Hf4IrRhCo2 (Amm2)

Hf4IrRhCo2 was modelled from Zr2IrCo (Cmcm) by replacing 50% of the Ir by Rh in an ordered pattern, then replacing Zr by Hf.

We optimised the atoms and lattice with plane-wave PBEsol, keeping the symmetry. We then ran the hybrid HSE06 and the hybrid HISS on the result. For comparison we relaxed it with the machine-learned potential MACE-MPA-0.

Computing times, on virtual CPUs of a shared AMD EPYC server
Method | k-points | One run
PBEsol | 12×10×12 | 3.3 min on 2 CPUs
r2SCAN | 12×10×12 | 2.8 min on 2 CPUs
HSE06 | 10×8×10 | 2.3 min on 16 CPUs
HISS | 10×8×10 | 2.1 min on 16 CPUs
MACE-MPA-0 | n/a | under 1 s on 1 CPU
One run is the wall time to compute the 8-atom cell from scratch, at fixed geometry with those k-points, plus any analysis of its bands, orbitals and charges, which differs between methods.

The properties listed below are for a state with no moment on Co. HSE06 tends to make a metal's bands too wide and its moments too large, so a GGA is often nearer to measurement. HISS tends to make a metal's bands too wide and its moments too large, so a GGA is often nearer to measurement. HISS is a doubly range-separated hybrid on PBE, with exact exchange only at middle range. The density of states is a broadened average over interpolated bands, and can be 20% or more from the value at the Fermi level itself.

Property | Method and value
Formation energy (eV/atom) | PBEsol gives −0.630, MACE-MPA-0 gives −0.640
Volume per atom (Å³) | PBEsol gives 16.51, MACE-MPA-0 gives 17.08
Bulk modulus (GPa) | MACE-MPA-0 gives 164
Density of states at E_F (states/eV per atom) | PBEsol gives 0.46, HSE06 gives 0.31, HISS gives 0.30

It has no band gap in PBEsol. It has none in HSE06 or HISS either.

At 0 K, MACE-MPA-0 finds no imaginary vibration in a supercell of 64 atoms.

The crystal is orthorhombic (Amm2). Its primitive cell in extended XYZ format, in Å:
8
Lattice="3.2429 0 0 0 0 4.2385 1.6215 -9.6073 0" pbc="T T T"
Co 1.621 -1.053 3.179
Co 3.243 -8.543 1.06
Hf 1.621 -8.506 3.179
Hf 3.243 -1.086 1.06
Hf 3.243 -3.703 3.179
Hf 1.621 -5.911 1.06
Rh 3.243 -6.417 3.179
Ir 1.621 -3.209 1.06